Relaxed structures: YSc2In2N5

Biaxial strain was applied to YSc2In2N5 in the (0001) plane. Positive strain is tensile. Indices refer to the conventional cell of the ordered crystal (R-3m). The atoms and the rest of the lattice relaxed, so that the only stress is the imposed one.

YSc2In2N5 (R-3m), -0.5% biaxial strain in the (0001) plane, relaxed in PBE (VASP):
{"group": "R-3m", "cell": {"a": 3.314, "c": 39.932}, "sites": [["In", "6c", 0, 0, 0.4023], ["N", "3b", 0, 0, 0.5], ["N", "6c", 0, 0, 0.1035], ["N", "6c", 0, 0, 0.2986], ["Sc", "6c", 0, 0, 0.199], ["Y", "3a", 0, 0, 0]]}

YSc2In2N5 (R-3m), -1% biaxial strain in the (0001) plane, relaxed in PBE (VASP):
{"group": "R-3m", "cell": {"a": 3.298, "c": 40.038}, "sites": [["In", "6c", 0, 0, 0.4024], ["N", "3b", 0, 0, 0.5], ["N", "6c", 0, 0, 0.1035], ["N", "6c", 0, 0, 0.2986], ["Sc", "6c", 0, 0, 0.199], ["Y", "3a", 0, 0, 0]]}

YSc2In2N5 (R-3m), -1.5% biaxial strain in the (0001) plane, relaxed in PBE (VASP):
{"group": "R-3m", "cell": {"a": 3.281, "c": 40.145}, "sites": [["In", "6c", 0, 0, 0.4024], ["N", "3b", 0, 0, 0.5], ["N", "6c", 0, 0, 0.1035], ["N", "6c", 0, 0, 0.2985], ["Sc", "6c", 0, 0, 0.199], ["Y", "3a", 0, 0, 0]]}

YSc2In2N5 (R-3m), -1.5% biaxial strain in the (0001) plane, other dimensions held, relaxed in PBE (VASP):
{"group": "R-3m", "cell": {"a": 3.281, "c": 39.827}, "sites": [["In", "6c", 0, 0, 0.4024], ["N", "3b", 0, 0, 0.5], ["N", "6c", 0, 0, 0.1035], ["N", "6c", 0, 0, 0.2985], ["Sc", "6c", 0, 0, 0.199], ["Y", "3a", 0, 0, 0]]}
